NbMn3Te4 (P-43m)

This crystal was derived from NbNi3Se4 (P-43m) by replacing Se by Te, then replacing Ni by Mn.

How was it computed?
Structure relaxed by PBEsol in the program Quantum ESPRESSO. Also run on that structure: the hybrid HSE06 (VASP) and LDA+SOC (VASP). Relaxed separately: the machine-learned potential PET-OMat-S.

Computing times, on virtual CPUs of a shared Intel Xeon server
Method | k-points | One run
PBEsol (Quantum ESPRESSO) | 6×6×6 | 94 s on 8 CPUs
LDA+SOC (VASP) | 6×6×6 | not given
r2SCAN (VASP) | 6×6×6 | not given
HSE06 (VASP) | 6×6×6 | not given
PET-OMat-S | n/a | under 1 s on 1 CPU
PBEsol+DMFT (w2dynamics) | 6×6×6 | not given
One run is the wall time to compute the 8-atom cell from scratch, at fixed geometry with those k-points, plus any analysis of its bands, orbitals and charges, which differs between methods. HSE06 (VASP) takes its exact exchange from every second k-point along each axis. DMFT's k-points and times are for primitive cells, which can have fewer atoms, and one run covers its bands and all the iterations of its loop.

The formation energy's elemental references include antiferromagnetic fcc Mn. HSE06 tends to make a metal's bands too wide and its moments too large, so a GGA is often nearer to measurement. The density of states is a broadened average over interpolated bands, and can be 20% or more from the value at the Fermi level itself. The spins were started parallel, and another order may lie lower.

Where are the atoms?
The crystal is cubic (P-43m). Its primitive cell in POSCAR format:
NbMn3Te4
1.0
6.0055 0 0
0 6.0055 0
0 0 6.0055
Mn Te Nb
3 4 1
Direct
0 0.5 0.5
0.5 0 0.5
0.5 0.5 0
0.2355 0.2355 0.2355
0.2355 0.7645 0.7645
0.7645 0.7645 0.2355
0.7645 0.2355 0.7645
0.5 0.5 0.5

What does the calculation predict?
Property | Method and value
Formation energy (eV/atom) | PBEsol gives −0.010, PET-OMat-S gives −0.171
Spin moment per atom (μB) | PBEsol gives 1.48, HSE06 gives 1.50, LDA+SOC gives 1.40
Volume per atom (Å³) | PBEsol gives 27.07, PET-OMat-S gives 29.32
Bulk modulus (GPa) | PET-OMat-S gives 23
Density of states at E_F (states/eV per atom) | PBEsol gives 0.81, HSE06 gives 0.33, LDA+SOC gives 1.13

It has no band gap in PBEsol, and the states at the Fermi level are mainly Mn d and Nb d. It has none in HSE06 either. In VASP, PBEsol gives a density of states at E_F of 0.88 states/eV per atom. r2SCAN in the program VASP disagrees on the formation energy, giving −0.451 eV/atom. Dynamical mean-field theory (PBEsol+DMFT in w2dynamics; U = 6 eV and J = 0.76 eV on Mn d; U = 3 eV and J = 0.48 eV on Nb d; a static U of 2 eV on Te p) describes the paramagnet at 600 K. Such results depend on U and J, and some true Mott insulators stay metals. The paramagnet is a bad metal, in which d electrons of Mn scatter too strongly to form quasiparticles, so it has no mass enhancement. It has unscreened d moments of up to 3.7 μB.

What is known of its stability?
At 0 K, PET-OMat-S finds a vibration that is very soft or unstable.